Relaxed structures: FePd

In FePd, every Fe atom was replaced by Mn, Co, Ni or Pt. Each began in the structure of FePd, and the atoms and the lattice relaxed within its symmetry.

PtPd (R-3m), held on the lattice of FePd, relaxed in PBEsol (VASP):
{"group": "R-3m", "cell": {"a": 2.672, "c": 12.862}, "sites": [["Pd", "3a", 0, 0, 0], ["Pt", "3b", 0, 0, 0.5]]}
